Relaxed structures: Mg2CdHg4Te7

One point defect at a time was put into Mg2CdHg4Te7: Te vacancy (site 7 of 7); Hg vacancy (site 1 of 4); Te interstitial. The perfect cell has 42 atoms. Its lattice was held, and the atoms relaxed.

Mg2CdHg4Te7 (Cm), relaxed in r2SCAN:
{"group": "Cm", "cell": {"a": 8.025, "b": 4.633, "c": 26.47, "beta": 95.8}, "sites": [["Cd", "2a", 0.2859, 0, 0.8577], ["Hg", "2a", 0.0713, 0.5, 0.7139], ["Hg", "2a", 0.1434, 0, 0.4302], ["Hg", "2a", 0.214, 0.5, 0.1416], ["Hg", "2a", 0.4285, 0, 0.2856], ["Mg", "2a", 0.3569, 0.5, 0.5707], ["Mg", "2a", 0.4995, 0.5, 0.9985], ["Te", "2a", 0.0351, 0, 0.105], ["Te", "2a", 0.1073, 0.5, 0.8219], ["Te", "2a", 0.1796, 0, 0.5388], ["Te", "2a", 0.2497, 0.5, 0.2493], ["Te", "2a", 0.3219, 0, 0.966], ["Te", "2a", 0.3924, 0.5, 0.6773], ["Te", "2a", 0.4645, 0, 0.3936]]}

Mg2CdHg4Te7 (Cm), relaxed in PBEsol:
{"group": "Cm", "cell": {"a": 7.964, "b": 4.598, "c": 26.235, "beta": 95.81}, "sites": [["Cd", "2a", 0.2142, 0.5, 0.1426], ["Hg", "2a", 0.0715, 0.5, 0.7145], ["Hg", "2a", 0.286, 0, 0.8585], ["Hg", "2a", 0.3567, 0.5, 0.5701], ["Hg", "2a", 0.4287, 0, 0.286], ["Mg", "2a", 0.0006, 0, 0.0015], ["Mg", "2a", 0.143, 0, 0.4289], ["Te", "2a", 0.0356, 0.5, 0.6067], ["Te", "2a", 0.1074, 0, 0.3219], ["Te", "2a", 0.1782, 0.5, 0.0345], ["Te", "2a", 0.2503, 0, 0.7507], ["Te", "2a", 0.3206, 0.5, 0.4618], ["Te", "2a", 0.3927, 0, 0.178], ["Te", "2a", 0.4647, 0.5, 0.8943]]}

A neutral Te vacancy (site 7 of 7) in Mg2CdHg4Te7 (Cm), 42-atom cell, relaxed in r2SCAN:
41
Lattice="0 -8.0254 0 6.9502 4.0127 0 -2.3167 1.3376 26.3341" pbc="T T T"
Mg -0.001 -0.059 0.245
Mg 4.684 0.03 0.245
Mg 2.245 -3.971 0.257
Te 4.629 -2.676 1
Te 2.315 1.341 1
Cd 0.006 -2.679 2.663
Cd 4.636 -2.677 3.935
Cd 2.32 1.336 3.935
Te 0.003 -5.16 4.502
Te 2.153 -1.435 4.502
Te 4.804 2.577 4.5
Hg 0.001 -5.208 7.355
Hg 2.194 -1.41 7.355
Hg 4.759 2.603 7.354
Te 2.386 -4.053 8.387
Te 4.567 -0.04 8.387
Te 0.002 0.078 8.387
Mg 2.322 -4.016 11.211
Mg 0.001 0.006 11.211
Mg 4.629 -0.004 11.211
Te 0 -2.675 12.114
Te 4.634 -2.677 12.137
Te 2.319 1.338 12.137
Hg -0.012 -2.668 14.98
Hg 4.634 -2.69 15
Hg 2.33 1.345 15
Te 0.001 -5.347 16.004
Te 2.315 -1.34 16.004
Te 4.637 2.673 16.049
Hg 0 -5.346 18.846
Hg 2.313 -1.339 18.846
Hg 4.635 2.674 18.92
Te 2.302 -4.004 19.892
Te 0.015 0.011 19.89
Te 4.631 -0.018 19.89
Hg 2.278 -3.991 22.735
Hg 0.033 0.018 22.733
Hg 4.634 -0.038 22.733
Te 4.632 -2.727 23.766
Te -0.048 -2.647 23.772
Te 2.361 1.365 23.766

A neutral Te vacancy (site 7 of 7) in Mg2CdHg4Te7 (Cm), 42-atom cell, relaxed in PBEsol:
41
Lattice="0 -7.964 0 6.897 3.982 0 -2.2991 1.3274 26.1003" pbc="T T T"
Mg 2.133 -3.886 0.296
Mg -0.001 -0.176 0.29
Mg 4.75 0.089 0.29
Te 4.594 -2.655 0.94
Te 2.297 1.33 0.94
Cd 0.002 -2.656 2.714
Cd 4.599 -2.656 3.807
Cd 2.3 1.327 3.807
Te 0.001 -5.127 4.427
Te 2.141 -1.419 4.427
Te 4.758 2.562 4.428
Hg 0.001 -5.19 7.266
Hg 2.196 -1.388 7.266
Hg 4.702 2.594 7.268
Te 2.363 -4.019 8.272
Te 4.535 -0.038 8.272
Te 0.001 0.073 8.272
Mg 2.306 -3.986 11.103
Mg 0.002 0.007 11.103
Mg 4.593 -0.005 11.103
Te 0 -2.655 12.022
Te 4.599 -2.657 12.045
Te 2.302 1.328 12.045
Hg 4.6 -2.668 14.892
Hg -0.009 -2.649 14.872
Hg 2.311 1.332 14.892
Te 0.002 -5.307 15.878
Te 2.298 -1.33 15.878
Te 4.602 2.652 15.919
Hg 0 -5.306 18.705
Hg 2.297 -1.329 18.705
Hg 4.6 2.653 18.77
Te 2.285 -3.974 19.73
Te 0.015 0.011 19.729
Te 4.596 -0.018 19.729
Hg 2.279 -3.971 22.557
Hg 0.016 0.009 22.556
Hg 4.598 -0.018 22.556
Te 4.597 -2.697 23.569
Te -0.04 -2.632 23.572
Te 2.335 1.35 23.569

A neutral Hg vacancy (site 1 of 4) in Mg2CdHg4Te7 (Cm), 42-atom cell, relaxed in r2SCAN:
41
Lattice="0 -8.0254 0 6.9502 4.0127 0 -2.3167 1.3376 26.3341" pbc="T T T"
Te -0.008 -2.681 0.802
Te 4.643 -2.681 0.802
Te 2.318 1.348 0.802
Cd -0.006 -2.677 3.645
Cd 4.637 -2.677 3.644
Cd 2.316 1.344 3.645
Te -0.001 -5.35 4.637
Te 2.316 -1.337 4.623
Te 4.633 2.676 4.637
Hg 0 -5.351 7.479
Hg 2.316 -1.337 7.463
Hg 4.634 2.675 7.479
Te 2.317 -4.01 8.48
Te 0.003 -0.001 8.483
Te 4.631 -0.002 8.48
Mg 2.319 -4.013 11.301
Mg 0.003 -0.001 11.305
Mg 4.634 -0.002 11.301
Te 0.001 -2.678 12.181
Te 4.635 -2.676 12.181
Te 2.32 1.338 12.181
Hg 0 -2.675 15.058
Hg 4.634 -2.676 15.058
Hg 2.316 1.337 15.058
Te 0 -5.353 16.051
Te 2.314 -1.336 16.051
Te 4.636 2.676 16.051
Hg -0.001 -5.419 18.953
Hg 2.259 -1.304 18.953
Hg 4.693 2.71 18.953
Te 2.316 -4.013 19.842
Te 4.633 0.001 19.842
Te 0.001 0 19.995
Hg 2.314 -4.01 22.96
Hg 4.63 0.001 22.96
Te 4.815 -2.78 23.403
Te -0.003 -2.463 23.402
Te 2.131 1.234 23.402
Mg 0.001 -2.665 26.206
Mg -2.306 1.331 26.207
Mg 2.308 1.332 26.206

A neutral Hg vacancy (site 1 of 4) in Mg2CdHg4Te7 (Cm), 42-atom cell, relaxed in PBEsol:
41
Lattice="0 -7.964 0 6.897 3.982 0 -2.2991 1.3274 26.1003" pbc="T T T"
Te -0.005 -2.66 0.773
Te 4.606 -2.659 0.773
Te 2.301 1.334 0.773
Cd -0.005 -2.657 3.593
Cd 4.602 -2.657 3.593
Cd 2.299 1.333 3.593
Te 0 -5.31 4.579
Te 2.299 -1.327 4.566
Te 4.598 2.655 4.579
Hg 0 -5.311 7.401
Hg 2.298 -1.327 7.386
Hg 4.599 2.655 7.401
Te 2.3 -3.98 8.391
Te 0.003 -0.002 8.397
Te 4.597 -0.002 8.391
Mg 2.301 -3.982 11.212
Mg 0.002 -0.001 11.22
Mg 4.599 -0.001 11.212
Te 0.001 -2.659 12.122
Te 4.598 -2.654 12.122
Te 2.303 1.329 12.122
Hg -0.001 -2.66 14.974
Hg 4.593 -2.652 14.975
Hg 2.303 1.331 14.974
Te 0 -5.318 15.962
Te 2.291 -1.323 15.961
Te 4.605 2.659 15.962
Hg -0.001 -5.403 18.828
Hg 2.218 -1.281 18.828
Hg 4.678 2.702 18.828
Te 2.298 -3.982 19.675
Te 4.598 0 19.675
Te 0 0 19.942
Hg 2.296 -3.978 22.686
Hg 4.593 0 22.686
Te 4.803 -2.773 23.12
Te -0.004 -2.416 23.12
Te 2.09 1.211 23.12
Mg 4.606 -2.659 25.92
Mg 0.002 -2.649 25.92
Mg 2.295 1.323 25.92

A neutral Te interstitial in Mg2CdHg4Te7 (Cm), 42-atom cell, relaxed in r2SCAN:
43
Lattice="0 -8.0254 0 6.9502 4.0127 0 -2.3167 1.3376 26.3341" pbc="T T T"
Mg 6.928 -3.988 0.047
Mg 4.601 0.007 0.047
Mg 2.306 -4.006 0.07
Te -0.023 -2.662 0.816
Te 4.613 -2.659 0.88
Te 2.293 1.347 0.88
Cd -0.02 -2.663 3.642
Cd 4.599 -2.641 3.726
Cd 2.27 1.35 3.726
Te -0.038 -5.31 4.615
Te 2.263 -1.325 4.615
Te 4.622 2.682 4.565
Hg 4.765 2.599 7.376
Hg -0.085 -5.262 7.458
Hg 2.197 -1.308 7.458
Te 2.388 -4.054 8.243
Te 4.506 -0.007 8.423
Te -0.058 0.114 8.423
Te 0.356 -2.881 10.803
Mg 2.706 -4.237 11.054
Mg -0.029 -0.07 11.279
Mg 4.68 0.06 11.279
Te 4.683 -2.595 12.125
Te 2.272 1.255 12.125
Te -0.897 -2.157 13.23
Hg 4.556 -2.788 14.951
Hg 2.376 1.461 14.951
Hg 0.545 -2.989 15.498
Te -0.01 -5.578 16.124
Te 2.509 -1.215 16.124
Te 4.66 2.66 16.085
Hg 4.556 2.72 18.911
Hg 0.006 -5.418 18.97
Hg 2.379 -1.309 18.97
Te 2.276 -3.989 19.863
Te -0.009 -0.056 19.855
Te 4.678 0.035 19.855
Hg 2.306 -4.007 22.696
Hg -0.018 -0.007 22.68
Hg 4.631 0.019 22.68
Te -0.006 -2.672 23.622
Te 4.624 -2.66 23.591
Te 2.299 1.338 23.591

A neutral Te interstitial in Mg2CdHg4Te7 (Cm), 42-atom cell, relaxed in PBEsol:
43
Lattice="0 -7.964 0 6.897 3.982 0 -2.2991 1.3274 26.1003" pbc="T T T"
Mg 6.863 -3.951 0.045
Mg 4.554 0.014 0.045
Mg 2.278 -3.97 0.07
Te -0.035 -2.635 0.819
Te 4.568 -2.633 0.884
Te 2.265 1.342 0.884
Cd -0.043 -2.63 3.617
Cd 4.551 -2.616 3.699
Cd 2.242 1.349 3.699
Te 4.566 2.673 4.539
Te -0.05 -5.26 4.568
Te 2.231 -1.309 4.568
Hg 4.694 2.599 7.331
Hg -0.086 -5.236 7.378
Hg 2.193 -1.29 7.378
Te 2.34 -4.006 8.189
Te 4.477 -0.002 8.335
Te -0.058 0.106 8.335
Te 0.373 -2.87 10.632
Mg 2.708 -4.218 11.013
Mg -0.034 -0.06 11.163
Mg 4.633 0.059 11.163
Te 4.661 -2.559 12.054
Te 2.247 1.225 12.054
Te -0.936 -2.114 13.039
Hg 4.62 -2.751 14.859
Hg 2.393 1.357 14.859
Hg 0.406 -2.889 15.348
Te 4.652 2.623 15.945
Te 0.044 -5.513 15.983
Te 2.497 -1.264 15.983
Hg 0.02 -5.373 18.797
Hg 2.365 -1.313 18.797
Hg 4.566 2.673 18.75
Te 2.284 -3.973 19.672
Te 0.009 -0.052 19.682
Te 4.648 0.019 19.682
Hg 2.291 -3.977 22.476
Hg -0.012 -0.009 22.484
Hg 4.6 0.015 22.484
Te -0.003 -2.653 23.396
Te 4.587 -2.644 23.366
Te 2.284 1.331 23.366
